Computed properties of Ba3RhTaO7 (I4mm)

Ba3RhTaO7 was built from Ba3RhNbO7 (Cm; itself made from Sr3Ir2O7 by substitution) by replacing Nb by Ta.

We optimised the atoms and lattice with plane-wave PBEsol in VASP, keeping the symmetry. We then ran r2SCAN (VASP) on the result. For comparison we relaxed it with the machine-learned potential MACE-MPA-0.

Computing times, on virtual CPUs of a shared server
Method | k-points | One run
PBEsol (VASP) | 7×7×7 | 2 min on 6 CPUs
r2SCAN (VASP) | 7×7×7 | 2.2 min on 12 CPUs
MACE-MPA-0 | n/a | under 1 s on 1 CPU
One run is the wall time to compute the 12-atom cell from scratch, at fixed geometry with those k-points, plus any analysis of its bands, orbitals and charges, which differs between methods.

The density of states is a broadened average over interpolated bands, and can be 20% or more from the value at the Fermi level itself. The orbitals' densities at the program's own Fermi level add up to more than the PBEsol density of states. Two such values in three are over 10% too low, and some by half.

The crystal is tetragonal (I4mm). Its primitive cell in extended XYZ format, in Å:
12
Lattice="0 0 4.0572 -4.0572 0 0 2.0286 -10.7495 -2.0286" pbc="T T T"
O -2.029 -6.58 2.029
O 0 -4.01 0
O 0 -0.076 0
O -2.029 -8.794 0
O 0 -8.794 2.029
O 0 -2.062 2.029
O -2.029 -2.062 0
Ta 0 -2 0
Rh -2.029 -8.578 2.029
Ba 0 -10.537 0
Ba 0 -6.929 0
Ba -2.029 -4.074 2.029

At 0 K, MACE-MPA-0 finds no imaginary vibration in a supercell of 48 atoms.

Property | Method and value
Formation energy (eV/atom) | PBEsol gives −2.528
Volume per atom (Å³) | PBEsol gives 14.75, MACE-MPA-0 gives 15.58
Bulk modulus (GPa) | MACE-MPA-0 gives 109
Density of states within 0.4 eV of E_F (states/eV per atom) | PBEsol gives 0.20, r2SCAN gives 0.13

It has no band gap in PBEsol, and the states at the Fermi level are mainly Rh d and O p.